Relaxed structures: Sc4RuZn

Films of Sc4RuZn were cut with (110) or (101) faces. Each has the bulk's composition, and bare surfaces. The in-plane lattice was held at the bulk's, and all atoms relaxed.

Sc4RuZn (P4/mmm), relaxed in r2SCAN+D3(BJ):
{"group": "P4/mmm", "cell": {"a": 3.247, "c": 11.323}, "sites": [["Ru", "1a", 0, 0, 0], ["Sc", "2g", 0, 0, 0.3553], ["Sc", "2h", 0.5, 0.5, 0.1323], ["Zn", "1d", 0.5, 0.5, 0.5]]}

The (110) surface of Sc4RuZn (P4/mmm), 9.1 Å film, relaxed in r2SCAN:
24
Lattice="11.4513 0 0 0 4.6154 0 0 0 19.8449" pbc="T T F"
Sc 1.475 0 6.522
Zn 5.726 0 6.502
Sc 9.976 0 6.522
Sc 4.064 2.308 6.498
Sc 7.388 2.308 6.498
Ru 0 2.308 6.649
Sc 3.998 0 8.734
Sc 7.453 0 8.734
Sc 1.521 2.308 8.747
Sc 9.93 2.308 8.747
Ru 0 0 8.781
Zn 5.726 2.308 8.787
Sc 1.521 0 11.098
Zn 5.726 0 11.058
Sc 9.93 0 11.098
Ru 0 2.308 11.064
Sc 3.998 2.308 11.111
Sc 7.453 2.308 11.111
Ru 0 0 13.196
Sc 4.064 0 13.347
Sc 7.388 0 13.347
Sc 1.475 2.308 13.323
Zn 5.726 2.308 13.343
Sc 9.976 2.308 13.323

The (110) surface of Sc4RuZn (P4/mmm), 9.1 Å film, relaxed in PBEsol:
24
Lattice="11.2978 0 0 0 4.5664 0 0 0 19.8449" pbc="T T F"
Zn 5.649 0 6.544
Sc 4.003 2.283 6.537
Sc 7.295 2.283 6.537
Sc 1.467 0 6.553
Sc 9.831 0 6.553
Ru 0 2.283 6.688
Sc 3.922 0 8.745
Sc 7.376 0 8.745
Ru 0 0 8.785
Sc 1.519 2.283 8.758
Zn 5.649 2.283 8.805
Sc 9.779 2.283 8.758
Zn 5.649 0 11.039
Sc 1.519 0 11.087
Sc 9.779 0 11.087
Ru 0 2.283 11.06
Sc 3.922 2.283 11.1
Sc 7.376 2.283 11.1
Ru 0 0 13.157
Sc 4.003 0 13.308
Sc 7.295 0 13.308
Sc 1.467 2.283 13.291
Zn 5.649 2.283 13.301
Sc 9.831 2.283 13.291

The (110) surface of Sc4RuZn (P4/mmm), 9.1 Å film, relaxed in r2SCAN+D3(BJ):
24
Lattice="11.3226 0 0 0 4.5918 0 0 0 19.8449" pbc="T T F"
Sc 1.47 0 6.518
Zn 5.661 0 6.515
Sc 9.852 0 6.518
Sc 4.003 2.296 6.501
Sc 7.32 2.296 6.501
Ru 0 2.296 6.643
Sc 3.943 0 8.739
Sc 7.379 0 8.739
Sc 1.514 2.296 8.75
Sc 9.808 2.296 8.75
Ru 0 0 8.782
Zn 5.661 2.296 8.783
Sc 1.514 0 11.095
Zn 5.661 0 11.062
Sc 9.808 0 11.095
Ru 0 2.296 11.063
Sc 3.943 2.296 11.106
Sc 7.379 2.296 11.106
Ru 0 0 13.202
Sc 4.003 0 13.344
Sc 7.32 0 13.344
Sc 1.47 2.296 13.327
Zn 5.661 2.296 13.329
Sc 9.852 2.296 13.327

The (101) surface of Sc4RuZn (P4/mmm), 12.4 Å film, relaxed in r2SCAN:
24
Lattice="11.9073 0 0 0 3.2635 0 0 0 24.585" pbc="T T F"
Sc 9.165 0 6.087
Sc 0.508 1.632 6.461
Zn 6.907 1.632 7.203
Ru 10.955 0 7.767
Sc 2.943 0 8.508
Sc 9.11 1.632 8.899
Sc 6.136 0 9.485
Sc 0.227 1.632 9.673
Zn 4.028 1.632 10.558
Ru 10.194 0 10.793
Sc 8.195 1.632 11.837
Sc 2.149 0 11.937
Sc 5.262 0 12.648
Sc 11.123 1.632 12.748
Ru 9.124 0 13.792
Zn 3.383 1.632 14.027
Sc 7.184 1.632 14.912
Sc 1.275 0 15.1
Sc 10.208 1.632 15.686
Sc 4.468 0 16.077
Ru 8.363 0 16.818
Zn 0.504 1.632 17.382
Sc 6.903 1.632 18.124
Sc 10.153 0 18.498

The (101) surface of Sc4RuZn (P4/mmm), 12.4 Å film, relaxed in PBEsol:
24
Lattice="11.7501 0 0 0 3.2289 0 0 0 24.585" pbc="T T F"
Sc 9.098 0 6.16
Sc 0.532 1.614 6.489
Zn 6.802 1.614 7.272
Ru 10.876 0 7.843
Sc 2.929 0 8.509
Sc 9.015 1.614 8.938
Sc 6.072 0 9.54
Sc 0.293 1.614 9.721
Zn 3.947 1.614 10.569
Ru 10.099 0 10.818
Sc 8.072 1.614 11.831
Sc 2.101 0 11.947
Sc 5.212 0 12.638
Sc 10.991 1.614 12.754
Ru 8.964 0 13.767
Zn 3.366 1.614 14.016
Sc 7.02 1.614 14.864
Sc 1.242 0 15.045
Sc 10.048 1.614 15.647
Sc 4.384 0 16.076
Ru 8.187 0 16.742
Zn 0.511 1.614 17.313
Sc 6.781 1.614 18.096
Sc 9.965 0 18.425

The (101) surface of Sc4RuZn (P4/mmm), 12.4 Å film, relaxed in r2SCAN+D3(BJ):
24
Lattice="11.779 0 0 0 3.2469 0 0 0 24.585" pbc="T T F"
Sc 9.033 0 6.123
Sc 0.535 1.623 6.468
Zn 6.764 1.623 7.254
Ru 10.847 0 7.777
Sc 2.973 0 8.462
Sc 9.013 1.623 8.918
Sc 6.077 0 9.532
Sc 0.263 1.623 9.668
Zn 3.945 1.623 10.556
Ru 10.104 0 10.797
Sc 8.1 1.623 11.841
Sc 2.121 0 11.951
Sc 5.21 0 12.634
Sc 11.01 1.623 12.744
Ru 9.006 0 13.788
Zn 3.386 1.623 14.029
Sc 7.068 1.623 14.917
Sc 1.254 0 15.053
Sc 10.097 1.623 15.667
Sc 4.358 0 16.123
Ru 8.263 0 16.808
Zn 0.567 1.623 17.331
Sc 6.796 1.623 18.117
Sc 10.077 0 18.462
